Relaxed structures: LaYTa2O8

In LaYTa2O8, every Y atom was replaced by Al, Sc or Lu. Each began in the structure of LaYTa2O8, and the atoms and the lattice relaxed within its symmetry.

LaScTa2O8 (P2), held on the lattice of LaYTa2O8, relaxed in PBE (VASP):
{"group": "P2", "cell": {"a": 5.242, "b": 5.671, "c": 5.427, "beta": 96.59}, "sites": [["La", "1a", 0, 0.2256, 0], ["O", "2e", 0.2404, 0.8767, 0.839], ["O", "2e", 0.2413, 0.1007, 0.381], ["O", "2e", 0.2706, 0.5931, 0.2814], ["O", "2e", 0.3146, 0.4062, 0.7865], ["Sc", "1b", 0, 0.8175, 0.5], ["Ta", "1c", 0.5, 0.6772, 0], ["Ta", "1d", 0.5, 0.326, 0.5]]}
